Relaxed structures: CdMnSe2

In CdMnSe2, every Mn atom was replaced by Mg, Co or Zn. Each began in the structure of CdMnSe2, and the atoms and the lattice relaxed within its symmetry.

CdZnSe2 (Cm), relaxed in PBEsol (Quantum ESPRESSO):
{"group": "Cm", "cell": {"a": 7.142, "b": 4.127, "c": 6.834, "beta": 90.0}, "sites": [["Cd", "2a", 0.3333, 0, 0.4936], ["Se", "2a", 0.3335, 0, 0.1096], ["Se", "2a", 0.4998, 0.5, 0.645], ["Zn", "2a", 0.0001, 0, 0.0018]]}

CdMgSe2 (Cm), held on the lattice of CdMnSe2, relaxed in PBEsol (Quantum ESPRESSO):
{"group": "Cm", "cell": {"a": 7.165, "b": 4.208, "c": 6.836, "beta": 90.62}, "sites": [["Cd", "2a", 0.3315, 0, 0.4957], ["Mg", "2a", 0.0007, 0, 0.0041], ["Se", "2a", 0.3377, 0, 0.1165], ["Se", "2a", 0.4968, 0.5, 0.6336]]}
